Crystal record: La3LuAu4O4 (I4mm)

This crystal was derived from LaAgO (P4/nmm) by replacing 25% of the La by Lu in an ordered pattern, then replacing Ag by Au.

The geometry is from r2SCAN (our DFT code, 500 eV cutoff) under symmetry constraints. Values from the hybrid HSE06 (our DFT code), PBEsol (our DFT code) and the machine-learned potential SevenNet-l3i5 follow a separate relaxation.

Computing times, on virtual CPUs of a shared AMD EPYC server
Method | k-points | One run
r2SCAN (our DFT code) | 6×6×6 | 1.7 min on 1 CPU
PBEsol (our DFT code) | 6×6×6 | 85 s on 1 CPU
OFR2 (VASP) | 6×6×6 | not given
r2SCAN+D3(BJ) (our DFT code) | 6×6×6 | 73 s on 1 CPU
HSE06 (our DFT code) | 6×6×6 | 3.4 min on 12 CPUs
SevenNet-l3i5 | n/a | under 1 s on 1 CPU
One run is the wall time to compute the 12-atom cell from scratch, at fixed geometry with those k-points, plus any analysis of its bands, orbitals and charges, which differs between methods.

Band gap (eV): r2SCAN gives 0.25, HSE06 gives 0.02, PBEsol gives 0.00
Formation energy (eV/atom): r2SCAN gives −2.390, HSE06 gives −2.256, PBEsol gives −2.195, SevenNet-l3i5 gives −2.181
Volume per atom (Å³): r2SCAN gives 19.69, HSE06 gives 19.88, PBEsol gives 19.05, SevenNet-l3i5 gives 19.88
Highest TO phonon at Γ (cm⁻¹): r2SCAN gives 562, HSE06 gives 566, PBEsol gives 563, SevenNet-l3i5 gives 510

The r2SCAN gap is so narrow that the bands may be crossed or inverted.

At 0 K, r2SCAN finds no imaginary vibration at the zone centre, though PBEsol finds almost no stiffness against one strain.

data_La3LuAu4O4
_symmetry_space_group_name_H-M 'I4mm'
_symmetry_Int_Tables_number 107
_cell_length_a 5.633
_cell_length_b 5.633
_cell_length_c 14.894
_cell_angle_alpha 90
_cell_angle_beta 90
_cell_angle_gamma 90
loop_
_atom_site_label
_atom_site_fract_x
_atom_site_fract_y
_atom_site_fract_z
O1 0.2445 0.2445 0.2456
Au1 0 0 0.9723
Au2 0 0 0.4522
Au3 0 0.5 0.0442
Lu1 0 0 0.179
La1 0 0 0.6629
La2 0 0.5 0.3314